Relaxed structures: Ru2Co5Cu5

The amount of Au in Ru2Co5Cu5 was varied, by putting it in place of one Co atom (site 5 of 5) in cells of 36 and 12 atoms. In each cell the atoms and the lattice relaxed.

Au substituting for Co (site 5 of 5) in Ru2Co5Cu5 (P3m1), 6.67% Au, spin-polarized, relaxed in r2SCAN:
{"group": "P31m", "cell": {"a": 4.457, "c": 24.915}, "sites": [["Au", "1a", 0, 0, 0.9569], ["Co", "1a", 0, 0, 0.2905], ["Co", "1a", 0, 0, 0.7909], ["Co", "2b", "1/3", "2/3", 0.2907], ["Co", "2b", "1/3", "2/3", 0.7906], ["Co", "2b", "1/3", "2/3", 0.9661], ["Co", "3c", 0, 0.3339, 0.0437], ["Co", "3c", 0, 0.3357, 0.2144], ["Cu", "1a", 0, 0, 0.4557], ["Cu", "1a", 0, 0, 0.6201], ["Cu", "2b", "1/3", "2/3", 0.4557], ["Cu", "2b", "1/3", "2/3", 0.6201], ["Cu", "3c", 0, 0.3332, 0.3735], ["Cu", "3c", 0, 0.3333, 0.5379], ["Cu", "3c", 0, 0.3443, 0.8734], ["Ru", "1a", 0, 0, 0.1307], ["Ru", "2b", "1/3", "2/3", 0.1267], ["Ru", "3c", 0, 0.3332, 0.7089]]}

Au substituting for Co (site 5 of 5) in Ru2Co5Cu5 (P3m1), 6.67% Au, spin-polarized, relaxed in PBEsol:
{"group": "P31m", "cell": {"a": 4.43, "c": 24.565}, "sites": [["Au", "1a", 0, 0, 0.9591], ["Co", "1a", 0, 0, 0.2891], ["Co", "1a", 0, 0, 0.7917], ["Co", "2b", "1/3", "2/3", 0.289], ["Co", "2b", "1/3", "2/3", 0.7915], ["Co", "2b", "1/3", "2/3", 0.9644], ["Co", "3c", 0, 0.3334, 0.212], ["Co", "3c", 0, 0.3416, 0.0444], ["Cu", "1a", 0, 0, 0.4552], ["Cu", "1a", 0, 0, 0.6217], ["Cu", "2b", "1/3", "2/3", 0.4552], ["Cu", "2b", "1/3", "2/3", 0.6218], ["Cu", "3c", 0, 0.3333, 0.5384], ["Cu", "3c", 0, 0.3333, 0.3719], ["Cu", "3c", 0, 0.3425, 0.8741], ["Ru", "1a", 0, 0, 0.1276], ["Ru", "2b", "1/3", "2/3", 0.1279], ["Ru", "3c", 0, 0.3332, 0.7112]]}

Au substituting for Co (site 5 of 5) in Ru2Co5Cu5 (P3m1), 20% Au, spin-polarized, relaxed in r2SCAN:
12
Lattice="2.6154 0 0 -1.3077 2.265 0 0 0 25.1154" pbc="T T T"
Co 1.308 0.755 1.323
Ru 0 1.51 3.348
Co 1.308 0.755 5.52
Co 0 1.51 7.399
Cu 1.308 0.755 9.442
Cu 0 1.51 11.459
Cu 1.308 0.755 13.478
Cu 0 1.51 15.502
Ru 1.308 0.755 17.686
Co 0 1.51 19.708
Cu 1.308 0.755 21.74
Au 0 1.51 24.089

Au substituting for Co (site 5 of 5) in Ru2Co5Cu5 (P3m1), 20% Au, spin-polarized, relaxed in PBEsol:
12
Lattice="2.5987 0 0 -1.2993 2.2505 0 0 0 24.7212" pbc="T T T"
Co 1.299 0.75 1.328
Ru 0 1.5 3.307
Co 1.299 0.75 5.353
Co 0 1.5 7.227
Cu 1.299 0.75 9.238
Cu 0 1.5 11.256
Cu 1.299 0.75 13.272
Cu 0 1.5 15.294
Ru 1.299 0.75 17.467
Co 0 1.5 19.418
Cu 1.299 0.75 21.421
Au 0 1.5 23.747
